Relaxed structures: Zr5Cu3

One point defect at a time was put into Zr5Cu3: Zr vacancy (site 1 of 3); O interstitial. The perfect cell has 32 atoms. Its lattice was held, and the atoms relaxed.

A neutral Zr vacancy (site 1 of 3) in Zr5Cu3 (P4/mmm), 32-atom cell, relaxed in r2SCAN:
{"group": "I4/mmm", "cell": {"a": 6.422, "c": 29.136}, "sites": [["Cu", "4d", 0, 0.5, 0.25], ["Cu", "4e", 0, 0, 0.2463], ["Cu", "16m", 0.2146, 0.2146, 0.0494], ["Zr", "2b", 0, 0, 0.5], ["Zr", "4c", 0, 0.5, 0], ["Zr", "4e", 0, 0, 0.1165], ["Zr", "4e", 0, 0, 0.3895], ["Zr", "8g", 0, 0.5, 0.1129], ["Zr", "16m", 0.2458, 0.2458, 0.3107]]}

A neutral Zr vacancy (site 1 of 3) in Zr5Cu3 (P4/mmm), 32-atom cell, relaxed in PBEsol:
{"group": "I4/mmm", "cell": {"a": 6.361, "c": 28.783}, "sites": [["Cu", "4d", 0, 0.5, 0.25], ["Cu", "4e", 0, 0, 0.2457], ["Cu", "16m", 0.2129, 0.2129, 0.0497], ["Zr", "2b", 0, 0, 0.5], ["Zr", "4c", 0, 0.5, 0], ["Zr", "4e", 0, 0, 0.1176], ["Zr", "4e", 0, 0, 0.3902], ["Zr", "8g", 0, 0.5, 0.1128], ["Zr", "16m", 0.2449, 0.2449, 0.3105]]}
